Relaxed structures: YNbO4

In YNbO4, one Nb atom in 4 was replaced by Ti or W. All runs used one cell of 24 atoms, in which the atoms and the lattice relaxed.

Ti substituting for Nb in YNbO4 (P2/c), 1 in 4, relaxed in PBEsol (VASP):
24
Lattice="4.7891 0 5.0217 -5.0522 5.3794 0.2547 -5.0522 -5.3794 0.2547" pbc="T T T"
Y -3.607 -1.29 0.188
Nb -6.137 -3.786 0.309
Ti -6.137 1.57 0.309
O 0.126 0.406 0.806
O -4.932 0.42 1.049
O -2.298 -2.995 1.329
O -2.334 2.392 1.322
O -4.99 -2.397 1.675
O -4.986 3.013 1.705
O -2.425 -0.401 1.942
O -7.489 -0.416 2.207
Nb -1.223 -1.612 2.688
Nb -1.209 3.767 2.697
Y -3.742 -4.078 2.82
Y -3.742 1.294 2.82
O 0.005 -0.416 3.433
O -5.06 -0.401 3.698
O -2.498 3.013 3.935
O -2.494 -2.397 3.965
O -0.098 -2.987 4.063
O -0.134 2.385 4.057
O 2.494 0.406 4.325
O -2.552 0.42 4.592
Y -3.877 -1.29 5.452

W substituting for Nb in YNbO4 (P2/c), 1 in 4, spin-polarized, relaxed in PBEsol (VASP):
24
Lattice="4.7812 0 4.9722 -5.0848 5.412 0.2911 -5.0848 -5.412 0.2911" pbc="T T T"
Y -3.631 -1.296 0.209
Nb -6.176 -3.78 0.354
W -6.176 1.648 0.354
O 0.129 0.433 0.784
O -4.939 0.443 1.047
O -2.367 -3.048 1.353
O -2.362 2.384 1.375
O -5.091 3.032 1.645
O -5.052 -2.383 1.684
O -2.478 -0.431 1.979
O -7.561 -0.44 2.272
Nb -1.243 -1.627 2.696
Nb -1.243 3.786 2.693
Y -3.786 -4.121 2.84
Y -3.786 1.292 2.84
O -0.01 -0.44 3.408
O -5.094 -0.431 3.701
O -0.125 -3.028 4.014
O -2.519 -2.383 3.995
O -0.119 2.364 4.035
O -2.481 3.032 4.034
O 2.469 0.433 4.313
O -2.633 0.443 4.632
Y -3.94 -1.296 5.47
